Relaxed structures: MgZr2N

In MgZr2N, every Mg atom was replaced by Cu, Zn or Cd. Each began in the structure of MgZr2N, and the atoms and the lattice relaxed within its symmetry.

MgZr2N (R3m), relaxed in vdW-DF2 (VASP):
{"group": "R3m", "cell": {"a": 3.347, "c": 23.392}, "sites": [["Mg", "3a", 0, 0, 0.0001], ["N", "3a", 0, 0, 0.8322], ["Zr", "3a", 0, 0, 0.2205], ["Zr", "3a", 0, 0, 0.4458]]}

CuZr2N (R3m), relaxed in PBEsol (our DFT code):
{"group": "R3m", "cell": {"a": 3.228, "c": 20.012}, "sites": [["Cu", "3a", 0, 0, 0.0002], ["N", "3a", 0, 0, 0.1689], ["Zr", "3a", 0, 0, 0.5624], ["Zr", "3a", 0, 0, 0.7699]]}

CuZr2N (R3m), relaxed in vdW-DF2 (VASP):
{"group": "R3m", "cell": {"a": 3.335, "c": 20.68}, "sites": [["Cu", "3a", 0, 0, 0.9996], ["N", "3a", 0, 0, 0.1699], ["Zr", "3a", 0, 0, 0.5622], ["Zr", "3a", 0, 0, 0.7697]]}

ZnZr2N (R3m), relaxed in PBEsol (our DFT code):
{"group": "R3m", "cell": {"a": 3.242, "c": 20.955}, "sites": [["N", "3a", 0, 0, 0.1681], ["Zn", "3a", 0, 0, 0.9998], ["Zr", "3a", 0, 0, 0.5589], ["Zr", "3a", 0, 0, 0.7746]]}

ZnZr2N (R3m), relaxed in vdW-DF2 (VASP):
{"group": "R3m", "cell": {"a": 3.346, "c": 21.618}, "sites": [["N", "3a", 0, 0, 0.1688], ["Zn", "3a", 0, 0, 0.9995], ["Zr", "3a", 0, 0, 0.5587], ["Zr", "3a", 0, 0, 0.7743]]}

CdZr2N (R3m), relaxed in PBEsol (our DFT code):
{"group": "R3m", "cell": {"a": 3.27, "c": 22.127}, "sites": [["Cd", "3a", 0, 0, 0.0001], ["N", "3a", 0, 0, 0.8321], ["Zr", "3a", 0, 0, 0.2211], ["Zr", "3a", 0, 0, 0.4453]]}

CdZr2N (R3m), relaxed in vdW-DF2 (VASP):
{"group": "R3m", "cell": {"a": 3.379, "c": 22.86}, "sites": [["Cd", "3a", 0, 0, 0.0003], ["N", "3a", 0, 0, 0.8316], ["Zr", "3a", 0, 0, 0.2212], ["Zr", "3a", 0, 0, 0.4456]]}

ZnZr2N (R3m), held on the lattice of MgZr2N, relaxed in r2SCAN (our DFT code):
{"group": "R3m", "cell": {"a": 3.294, "c": 23.2}, "sites": [["N", "3a", 0, 0, 0.8319], ["Zn", "3a", 0, 0, 0.0004], ["Zr", "3a", 0, 0, 0.2219], ["Zr", "3a", 0, 0, 0.4445]]}

ZnZr2N (R3m), held on the lattice of MgZr2N, relaxed in PBEsol (our DFT code):
{"group": "R3m", "cell": {"a": 3.27, "c": 22.994}, "sites": [["N", "3a", 0, 0, 0.1679], ["Zn", "3a", 0, 0, 0.9996], ["Zr", "3a", 0, 0, 0.5555], ["Zr", "3a", 0, 0, 0.7784]]}

ZnZr2N (R3m), held on the lattice of MgZr2N, relaxed in vdW-DF2 (VASP):
{"group": "R3m", "cell": {"a": 3.347, "c": 23.392}, "sites": [["N", "3a", 0, 0, 0.8316], ["Zn", "3a", 0, 0, 0.0005], ["Zr", "3a", 0, 0, 0.2229], ["Zr", "3a", 0, 0, 0.4436]]}
